Relaxed structures: NbPt3S6Se2

Hydrostatic pressure was applied to NbPt3S6Se2. The atoms and the lattice relaxed at each pressure.

NbPt3S6Se2 (P2/m), at 2 GPa, relaxed in PBE+D3(BJ) (GPAW):
{"group": "P2/m", "cell": {"a": 5.014, "b": 3.549, "c": 12.121, "beta": 90.37}, "sites": [["Nb", "1b", 0, 0.5, 0], ["Pt", "1f", 0, 0.5, 0.5], ["Pt", "2m", 0.0068, 0, 0.7605], ["S", "2m", 0.2884, 0, 0.0788], ["S", "2n", 0.2315, 0.5, 0.3291], ["S", "2n", 0.2763, 0.5, 0.8348], ["Se", "2m", 0.284, 0, 0.587]]}

NbPt3S6Se2 (P2/m), at 4 GPa, relaxed in PBE+D3(BJ) (GPAW):
{"group": "P2/m", "cell": {"a": 4.926, "b": 3.532, "c": 12.033, "beta": 90.52}, "sites": [["Nb", "1b", 0, 0.5, 0], ["Pt", "1f", 0, 0.5, 0.5], ["Pt", "2m", 0.0065, 0, 0.762], ["S", "2m", 0.2959, 0, 0.0776], ["S", "2n", 0.236, 0.5, 0.3288], ["S", "2n", 0.283, 0.5, 0.8352], ["Se", "2m", 0.2903, 0, 0.5873]]}

NbPt3S6Se2 (P2/m), at 6 GPa, relaxed in PBE+D3(BJ) (GPAW):
{"group": "P2/m", "cell": {"a": 4.869, "b": 3.515, "c": 11.931, "beta": 90.67}, "sites": [["Nb", "1b", 0, 0.5, 0], ["Pt", "1f", 0, 0.5, 0.5], ["Pt", "2m", 0.006, 0, 0.7639], ["S", "2m", 0.3028, 0, 0.076], ["S", "2n", 0.2391, 0.5, 0.3283], ["S", "2n", 0.2887, 0.5, 0.8356], ["Se", "2m", 0.2954, 0, 0.5876]]}

NbPt3S6Se2 (P2/m), at 8 GPa, relaxed in PBE+D3(BJ) (GPAW):
{"group": "P2/m", "cell": {"a": 4.832, "b": 3.493, "c": 11.817, "beta": 90.93}, "sites": [["Nb", "1b", 0, 0.5, 0], ["Pt", "1f", 0, 0.5, 0.5], ["Pt", "2m", 0.0059, 0, 0.7666], ["S", "2m", 0.31, 0, 0.0742], ["S", "2n", 0.2399, 0.5, 0.3277], ["S", "2n", 0.2949, 0.5, 0.8362], ["Se", "2m", 0.3011, 0, 0.5876]]}
